LaYAg2O2 (Imma)

This crystal was built from LaAgO (P4/nmm) by replacing 50% of the La by Y in an ordered pattern.

Method
VASP relaxed the cell in r2SCAN, with PBE PAW potentials (O, Y_sv, Ag, La), a 520 eV cutoff, Gaussian smearing of 0.1 eV. A copy was also relaxed with PBEsol (VASP) and the machine-learned potential SevenNet-l3i5.

Computing times, on virtual CPUs of a shared Intel Xeon server
Method | k-points | One run
r2SCAN (VASP) | 6×6×6 | not given
r2SCAN (GPAW) | 6×6×6 | 43 min on 8 CPUs
PBEsol (VASP) | 6×6×6 | not given
r2SCAN-L (VASP) | 6×6×6 | not given
LAK (VASP) | 6×6×6 | not given
HSE06 (VASP) | 3×3×3 | not given
SevenNet-l3i5 | n/a | under 1 s on 1 CPU
One run is the wall time to compute the 12-atom cell from scratch, at fixed geometry with those k-points, plus any analysis of its bands, orbitals and charges, which differs between methods.

The density of states is a broadened average over interpolated bands, and can be 20% or more from the value at the Fermi level itself.

Properties
Method | Formation energy (eV/atom) | Volume per atom (Å³) | Density of states within 0.4 eV of E_F (states/eV per atom)
r2SCAN | −2.192 | 19.84 | 0.21
PBEsol | −2.046 | 19.18 | 0.22
SevenNet-l3i5 | −1.909 | 21.15 | n/a

It has no band gap in r2SCAN.

Stability
At 0 K, SevenNet-l3i5 finds it unstable against strain. Its r2SCAN energy of mixing from LaAgO and YAgO in the P4/nmm structure is +6 meV/atom.

Structure
The crystal is orthorhombic (Imma). Its primitive cell in fractional coordinates:
a, b, c = 5.556, 5.606, 8.604 Å; α, β, γ = 109.01°, 108.84°, 90°
O 0 0.0048 0
O 0.5 0.4952 0
O 0 0.4952 0
O 0.5 0.0048 0
Ag 0.9807 0.9807 0.4614
Ag 0.4604 0.4604 0.4208
Ag 0.5396 0.0396 0.5792
Ag 0.0193 0.5193 0.5386
Y 0.1808 0.1808 0.8617
Y 0.8192 0.3192 0.1383
La 0.6669 0.6669 0.8338
La 0.3331 0.8331 0.1662